Relaxed structures: RbKAuP

In RbKAuP, one P atom in 8 (6-fold site) was replaced by S or Ge. All runs used one cell of 32 atoms, in which the atoms and the lattice relaxed.

RbKAuP (Amm2), relaxed in r2SCAN:
{"group": "Amm2", "cell": {"a": 6.322, "b": 10.047, "c": 7.497}, "sites": [["Au", "4c", 0.2519, 0, 0.3571], ["K", "4e", 0.5, 0.1712, 0.7055], ["P", "2a", 0, 0, 0.5966], ["P", "2b", 0.5, 0, 0.1138], ["Rb", "4d", 0, 0.1711, 0.9996]]}

RbKAuP (Amm2), relaxed in PBEsol:
{"group": "Amm2", "cell": {"a": 6.209, "b": 9.963, "c": 7.46}, "sites": [["Au", "4c", 0.2514, 0, 0.3569], ["K", "4e", 0.5, 0.172, 0.7063], ["P", "2a", 0, 0, 0.599], ["P", "2b", 0.5, 0, 0.1121], ["Rb", "4d", 0, 0.1717, 0.9987]]}

S substituting for P (6-fold site) in RbKAuP (Amm2), 1 in 8, relaxed in r2SCAN:
{"group": "Amm2", "cell": {"a": 9.993, "b": 12.434, "c": 15.127}, "sites": [["Au", "4d", 0, 0.1182, 0.325], ["Au", "4d", 0, 0.1274, 0.8198], ["Au", "4e", 0.5, 0.125, 0.0728], ["Au", "4e", 0.5, 0.1263, 0.572], ["K", "8f", 0.1732, 0.2455, 0.6455], ["K", "8f", 0.3309, 0.25, 0.3966], ["P", "2a", 0, 0, 0.7004], ["P", "2b", 0.5, 0, 0.4512], ["P", "2b", 0.5, 0, 0.9513], ["P", "4d", 0, 0.2459, 0.4393], ["P", "4e", 0.5, 0.2493, 0.1947], ["Rb", "4c", 0.173, 0, 0.0001], ["Rb", "4c", 0.1734, 0, 0.5052], ["Rb", "4c", 0.3226, 0, 0.2524], ["Rb", "4c", 0.3285, 0, 0.7528], ["S", "2a", 0, 0, 0.1911]]}

S substituting for P (6-fold site) in RbKAuP (Amm2), 1 in 8, relaxed in PBEsol:
{"group": "Amm2", "cell": {"a": 9.922, "b": 12.255, "c": 14.992}, "sites": [["Au", "4d", 0, 0.1205, 0.3236], ["Au", "4d", 0, 0.1265, 0.8201], ["Au", "4e", 0.5, 0.125, 0.0729], ["Au", "4e", 0.5, 0.1259, 0.5721], ["K", "8f", 0.1747, 0.2445, 0.6453], ["K", "8f", 0.3304, 0.25, 0.3964], ["P", "2a", 0, 0, 0.6988], ["P", "2b", 0.5, 0, 0.4499], ["P", "2b", 0.5, 0, 0.9502], ["P", "4d", 0, 0.2465, 0.4408], ["P", "4e", 0.5, 0.2496, 0.1959], ["Rb", "4c", 0.1737, 0, 0.0009], ["Rb", "4c", 0.1738, 0, 0.5041], ["Rb", "4c", 0.3232, 0, 0.2524], ["Rb", "4c", 0.3281, 0, 0.753], ["S", "2a", 0, 0, 0.193]]}

S substituting for P (6-fold site) in RbKAuP (Amm2), 1 in 8, relaxed in HSE06:
{"group": "Amm2", "cell": {"a": 10.069, "b": 12.665, "c": 15.1}, "sites": [["Au", "4d", 0, 0.1232, 0.3218], ["Au", "4d", 0, 0.1267, 0.8207], ["Au", "4e", 0.5, 0.1256, 0.5718], ["Au", "4e", 0.5, 0.1257, 0.0734], ["K", "8f", 0.1755, 0.2415, 0.6441], ["K", "8f", 0.3298, 0.2497, 0.8956], ["P", "2a", 0, 0, 0.7022], ["P", "2b", 0.5, 0, 0.4521], ["P", "2b", 0.5, 0, 0.9541], ["P", "4d", 0, 0.2457, 0.4389], ["P", "4e", 0.5, 0.2494, 0.6934], ["Rb", "4c", 0.1735, 0, 0.504], ["Rb", "4c", 0.1735, 0, 0.0022], ["Rb", "4c", 0.323, 0, 0.2528], ["Rb", "4c", 0.3282, 0, 0.7542], ["S", "2a", 0, 0, 0.1969]]}

Ge substituting for P (6-fold site) in RbKAuP (Amm2), 1 in 8, spin-polarized, relaxed in r2SCAN:
{"group": "Amm2", "cell": {"a": 10.056, "b": 12.773, "c": 15.037}, "sites": [["Au", "4d", 0, 0.1241, 0.821], ["Au", "4d", 0, 0.1328, 0.3255], ["Au", "4e", 0.5, 0.1252, 0.071], ["Au", "4e", 0.5, 0.1266, 0.5709], ["Ge", "2a", 0, 0, 0.2047], ["K", "8f", 0.1707, 0.2475, 0.647], ["K", "8f", 0.328, 0.2486, 0.8974], ["P", "2a", 0, 0, 0.7009], ["P", "2b", 0.5, 0, 0.4529], ["P", "2b", 0.5, 0, 0.9517], ["P", "4d", 0, 0.2427, 0.9459], ["P", "4e", 0.5, 0.2493, 0.1914], ["Rb", "4c", 0.1701, 0, 0.4982], ["Rb", "4c", 0.1717, 0, 0.9975], ["Rb", "4c", 0.3291, 0, 0.749], ["Rb", "4c", 0.3305, 0, 0.251]]}

Ge substituting for P (6-fold site) in RbKAuP (Amm2), 1 in 8, spin-polarized, relaxed in PBEsol:
{"group": "Amm2", "cell": {"a": 9.975, "b": 12.548, "c": 14.959}, "sites": [["Au", "4d", 0, 0.1234, 0.8211], ["Au", "4d", 0, 0.1327, 0.3259], ["Au", "4e", 0.5, 0.125, 0.071], ["Au", "4e", 0.5, 0.1264, 0.5709], ["Ge", "2a", 0, 0, 0.2036], ["K", "8f", 0.1715, 0.2477, 0.6467], ["K", "8f", 0.3271, 0.2486, 0.8969], ["P", "2a", 0, 0, 0.6994], ["P", "2b", 0.5, 0, 0.4517], ["P", "2b", 0.5, 0, 0.9504], ["P", "4d", 0, 0.2422, 0.9467], ["P", "4e", 0.5, 0.2494, 0.1922], ["Rb", "4c", 0.1708, 0, 0.4986], ["Rb", "4c", 0.1724, 0, 0.9982], ["Rb", "4c", 0.3284, 0, 0.7493], ["Rb", "4c", 0.33, 0, 0.2516]]}

Ge substituting for P (6-fold site) in RbKAuP (Amm2), 1 in 8, spin-polarized, relaxed in HSE06:
{"group": "Amm2", "cell": {"a": 10.135, "b": 12.922, "c": 15.038}, "sites": [["Au", "4d", 0, 0.1237, 0.8208], ["Au", "4d", 0, 0.1327, 0.3264], ["Au", "4e", 0.5, 0.1249, 0.0711], ["Au", "4e", 0.5, 0.1266, 0.5711], ["Ge", "2a", 0, 0, 0.2059], ["K", "8f", 0.1717, 0.2481, 0.6459], ["K", "8f", 0.3272, 0.2484, 0.8965], ["P", "2a", 0, 0, 0.7016], ["P", "2b", 0.5, 0, 0.4543], ["P", "2b", 0.5, 0, 0.9527], ["P", "4d", 0, 0.2422, 0.9448], ["P", "4e", 0.5, 0.2491, 0.1903], ["Rb", "4c", 0.1711, 0, 0.4993], ["Rb", "4c", 0.1723, 0, 0.9976], ["Rb", "4c", 0.3284, 0, 0.7496], ["Rb", "4c", 0.3303, 0, 0.2522]]}
